Relaxed structures: In2PAs

Biaxial strain was applied to In2PAs in the (100) plane. Positive strain is tensile. Indices refer to the conventional cell of the ordered crystal (Pm). On the cubic axes of the simpler crystal in which P and As aren't told apart, (100) is of the type {211}. The atoms and the rest of the lattice relaxed, so that the only stress is the imposed one.

In2PAs (Pm), +0.5% biaxial strain in the (100) plane, relaxed in r2SCAN (VASP):
{"group": "Pm", "cell": {"a": 7.327, "b": 4.269, "c": 10.446, "beta": 90.22}, "sites": [["As", "1a", 0.0028, 0, 0.2526], ["As", "1a", 0.6639, 0, 0.5796], ["As", "1b", 0.8326, 0.5, 0.9158], ["In", "1a", 0.0064, 0, 0.9999], ["In", "1a", 0.3284, 0, 0.671], ["In", "1a", 0.6593, 0, 0.3269], ["In", "1b", 0.1733, 0.5, 0.3401], ["In", "1b", 0.4926, 0.5, 0.0006], ["In", "1b", 0.8385, 0.5, 0.6627], ["P", "1a", 0.3343, 0, 0.917], ["P", "1b", 0.1706, 0.5, 0.5866], ["P", "1b", 0.4974, 0.5, 0.2471]]}

In2PAs (Pm), +0.5% biaxial strain in the (100) plane, relaxed in PBEsol (VASP):
{"group": "Pm", "cell": {"a": 7.299, "b": 4.253, "c": 10.405, "beta": 90.22}, "sites": [["As", "1a", 0.0026, 0, 0.2527], ["As", "1a", 0.664, 0, 0.5793], ["As", "1b", 0.8325, 0.5, 0.9158], ["In", "1a", 0.0067, 0, 0], ["In", "1a", 0.3286, 0, 0.6713], ["In", "1a", 0.6585, 0, 0.3265], ["In", "1b", 0.1733, 0.5, 0.3406], ["In", "1b", 0.4922, 0.5, 0.0006], ["In", "1b", 0.8391, 0.5, 0.6625], ["P", "1a", 0.3344, 0, 0.917], ["P", "1b", 0.1713, 0.5, 0.5868], ["P", "1b", 0.4968, 0.5, 0.2469]]}

In2PAs (Pm), +1% biaxial strain in the (100) plane, relaxed in r2SCAN (VASP):
{"group": "Pm", "cell": {"a": 7.301, "b": 4.291, "c": 10.498, "beta": 90.4}, "sites": [["As", "1a", 0.0032, 0, 0.2523], ["As", "1a", 0.6642, 0, 0.5794], ["As", "1b", 0.833, 0.5, 0.9156], ["In", "1a", 0.006, 0, 0.0001], ["In", "1a", 0.3281, 0, 0.6713], ["In", "1a", 0.659, 0, 0.3271], ["In", "1b", 0.1729, 0.5, 0.3404], ["In", "1b", 0.4923, 0.5, 0.0009], ["In", "1b", 0.8381, 0.5, 0.6629], ["P", "1a", 0.3346, 0, 0.9169], ["P", "1b", 0.171, 0.5, 0.5864], ["P", "1b", 0.4976, 0.5, 0.2469]]}

In2PAs (Pm), +1% biaxial strain in the (100) plane, relaxed in PBEsol (VASP):
{"group": "Pm", "cell": {"a": 7.27, "b": 4.275, "c": 10.457, "beta": 90.39}, "sites": [["As", "1a", 0.0032, 0, 0.2524], ["As", "1a", 0.6645, 0, 0.579], ["As", "1b", 0.833, 0.5, 0.9155], ["In", "1a", 0.0062, 0, 0.0002], ["In", "1a", 0.3282, 0, 0.6715], ["In", "1a", 0.658, 0, 0.3267], ["In", "1b", 0.1728, 0.5, 0.3409], ["In", "1b", 0.4917, 0.5, 0.0009], ["In", "1b", 0.8385, 0.5, 0.6629], ["P", "1a", 0.3349, 0, 0.9167], ["P", "1b", 0.1717, 0.5, 0.5866], ["P", "1b", 0.4972, 0.5, 0.2466]]}

In2PAs (Pm), +1.5% biaxial strain in the (100) plane, relaxed in r2SCAN (VASP):
{"group": "Pm", "cell": {"a": 7.275, "b": 4.312, "c": 10.55, "beta": 90.57}, "sites": [["As", "1a", 0.0037, 0, 0.252], ["As", "1a", 0.6644, 0, 0.5791], ["As", "1b", 0.8333, 0.5, 0.9153], ["In", "1a", 0.0057, 0, 0.0002], ["In", "1a", 0.3279, 0, 0.6715], ["In", "1a", 0.6587, 0, 0.3272], ["In", "1b", 0.1726, 0.5, 0.3406], ["In", "1b", 0.492, 0.5, 0.0011], ["In", "1b", 0.8377, 0.5, 0.6631], ["P", "1a", 0.335, 0, 0.9167], ["P", "1b", 0.1713, 0.5, 0.5863], ["P", "1b", 0.4978, 0.5, 0.2467]]}

In2PAs (Pm), +1.5% biaxial strain in the (100) plane, relaxed in PBEsol (VASP):
{"group": "Pm", "cell": {"a": 7.244, "b": 4.296, "c": 10.509, "beta": 90.58}, "sites": [["As", "1a", 0.0037, 0, 0.2522], ["As", "1a", 0.6646, 0, 0.5788], ["As", "1b", 0.8334, 0.5, 0.9152], ["In", "1a", 0.0059, 0, 0.0004], ["In", "1a", 0.3278, 0, 0.6718], ["In", "1a", 0.6577, 0, 0.327], ["In", "1b", 0.1725, 0.5, 0.3411], ["In", "1b", 0.4915, 0.5, 0.0012], ["In", "1b", 0.838, 0.5, 0.663], ["P", "1a", 0.3353, 0, 0.9166], ["P", "1b", 0.172, 0.5, 0.5864], ["P", "1b", 0.4975, 0.5, 0.2464]]}

In2PAs (Pm), +1.5% biaxial strain in the (100) plane, other dimensions held, relaxed in r2SCAN (VASP):
{"group": "Pm", "cell": {"a": 7.355, "b": 4.312, "c": 10.55, "beta": 90.04}, "sites": [["As", "1a", 0.0032, 0, 0.2523], ["As", "1a", 0.6644, 0, 0.5796], ["As", "1b", 0.8332, 0.5, 0.9157], ["In", "1a", 0.006, 0, 0], ["In", "1a", 0.3281, 0, 0.6711], ["In", "1a", 0.6589, 0, 0.3272], ["In", "1b", 0.1727, 0.5, 0.3401], ["In", "1b", 0.4923, 0.5, 0.0008], ["In", "1b", 0.8381, 0.5, 0.6629], ["P", "1a", 0.3346, 0, 0.9169], ["P", "1b", 0.1709, 0.5, 0.5864], ["P", "1b", 0.4976, 0.5, 0.247]]}

In2PAs (Pm), +1.5% biaxial strain in the (100) plane, other dimensions held, relaxed in PBEsol (VASP):
{"group": "Pm", "cell": {"a": 7.327, "b": 4.296, "c": 10.509, "beta": 90.04}, "sites": [["As", "1a", 0.0031, 0, 0.2525], ["As", "1a", 0.6646, 0, 0.5793], ["As", "1b", 0.8333, 0.5, 0.9156], ["In", "1a", 0.0063, 0, 0.0001], ["In", "1a", 0.3279, 0, 0.6713], ["In", "1a", 0.6579, 0, 0.3269], ["In", "1b", 0.1727, 0.5, 0.3406], ["In", "1b", 0.4919, 0.5, 0.0008], ["In", "1b", 0.8385, 0.5, 0.6628], ["P", "1a", 0.3349, 0, 0.9168], ["P", "1b", 0.1716, 0.5, 0.5865], ["P", "1b", 0.4974, 0.5, 0.2467]]}
